Crystal record: GaSiGe2 (P2)

GaSiGe2 was built from SnSiGe2 (P2; itself made from Sn by substitution) by replacing Sn by Ga.

Method
LDA: plane-wave DFT (VASP), gave the structure
PET-OMat-S: machine-learned potential, relaxed for itself

Computing times, on virtual CPUs of a shared server
Method | k-points | One run
LDA (VASP) | 14×5×10 | 2.4 min on 1 CPU
r2SCAN (VASP) | 14×5×10 | 5.2 min on 1 CPU
PET-OMat-S | n/a | under 1 s on 1 CPU
One run is the wall time to compute the 4-atom cell from scratch, at fixed geometry with those k-points, plus any analysis of its bands, orbitals and charges, which differs between methods.

A machine-learned potential finds that this structure, once disturbed, distorts and gains at least 20 meV per atom. The density of states is a broadened average over interpolated bands, and can be 20% or more from the value at the Fermi level itself. The Fermi velocity is from interpolated bands, which at times puts it 10 to 20% too low.

Structure
The crystal is monoclinic (P2). Its primitive cell in JSON:
{"lattice_angstrom": [[2.7572, 0.0, 0.0056], [0.0, 7.0744, 0.0], [-1.372, 0.0, 3.4936]], "species": ["Si", "Ge", "Ge", "Ga"], "fractional": [[0.0, 0.749, 0.5], [0.5, 0.2494, 0.5], [0.5, 0.5104, 0.0], [0.0, 0.9912, 0.0]]}

Stability
At 0 K, PET-OMat-S finds almost no stiffness against one strain. In LDA it is unstable against its elements.

Properties
Property | LDA | PET-OMat-S
Formation energy (eV/atom) | 0.181 | 0.255
Volume per atom (Å³) | 17.05 | 18.41
Density of states at E_F (states/eV per atom) | 0.36 | n/a
Mean Fermi velocity (10⁵ m/s) | 10.6 | n/a

It has no band gap in LDA.